Relaxed structures: VCr3

Films of VCr3 were cut with (001), (010) or (110) faces. Each has the bulk's composition, and bare surfaces. Indices refer to the conventional cell of the ordered crystal (Cmcm). On the cubic axes of the simpler crystal in which V and Cr aren't told apart, (001) is of the type {110}, (010) is of the type {110} and (110) is of the type {211}. The in-plane lattice was held at the bulk's, and all atoms relaxed.

The (010) surface of VCr3 (Cmcm), 8.0 Å film, relaxed in r2SCAN:
16
Lattice="4.0502 0 0 0 5.7208 0 0 0 19.0309" pbc="T T F"
V 1.013 0 6.483
Cr 3.038 1.441 6.556
Cr 1.013 2.86 6.609
Cr 3.038 4.28 6.556
Cr 3.038 0 8.488
Cr 1.013 1.412 8.494
V 3.038 2.86 8.508
Cr 1.013 4.309 8.494
Cr 1.013 0 10.543
Cr 3.038 1.412 10.537
V 1.013 2.86 10.523
Cr 3.038 4.309 10.537
Cr 3.038 2.86 12.422
V 3.038 0 12.548
Cr 1.013 1.441 12.475
Cr 1.013 4.28 12.475

The (010) surface of VCr3 (Cmcm), 8.0 Å film, relaxed in PBEsol:
16
Lattice="4.0288 0 0 0 5.6888 0 0 0 19.0309" pbc="T T F"
V 1.007 0 6.503
Cr 3.022 1.43 6.582
Cr 1.007 2.844 6.617
Cr 3.022 4.258 6.582
Cr 3.022 0 8.497
Cr 1.007 1.407 8.501
V 3.022 2.844 8.512
Cr 1.007 4.282 8.501
Cr 1.007 0 10.534
Cr 3.022 1.407 10.53
V 1.007 2.844 10.519
Cr 3.022 4.282 10.53
Cr 1.007 1.43 12.448
Cr 3.022 2.844 12.414
Cr 1.007 4.258 12.448
V 3.022 0 12.527

The (110) surface of VCr3 (Cmcm), 9.3 Å film, relaxed in r2SCAN:
16
Lattice="4.0502 0 0 0 4.9541 0 0 0 21.1256" pbc="T T F"
V 1.013 0.927 6.584
Cr 1.013 3.387 6.698
Cr 3.038 0.03 7.643
Cr 3.038 2.506 7.674
Cr 1.013 1.62 8.776
Cr 1.013 4.115 8.786
Cr 3.038 3.299 9.935
V 3.038 0.808 9.98
V 1.013 2.488 11.146
Cr 1.013 4.951 11.19
Cr 3.038 1.677 12.35
Cr 3.038 4.136 12.34
Cr 1.013 0.79 13.451
Cr 1.013 3.266 13.482
Cr 3.038 4.864 14.427
V 3.038 2.369 14.542

The (110) surface of VCr3 (Cmcm), 9.3 Å film, relaxed in PBEsol:
16
Lattice="4.0288 0 0 0 4.9242 0 0 0 21.1256" pbc="T T F"
V 1.007 0.925 6.609
Cr 1.007 3.361 6.721
Cr 3.022 0.03 7.658
Cr 3.022 2.488 7.69
Cr 1.007 1.608 8.794
Cr 1.007 4.088 8.797
Cr 3.022 3.278 9.944
V 3.022 0.802 9.982
V 1.007 2.475 11.143
Cr 1.007 4.923 11.182
Cr 3.022 1.669 12.331
Cr 3.022 4.113 12.329
Cr 1.007 0.789 13.436
Cr 1.007 3.246 13.468
Cr 3.022 4.84 14.404
V 3.022 2.352 14.517
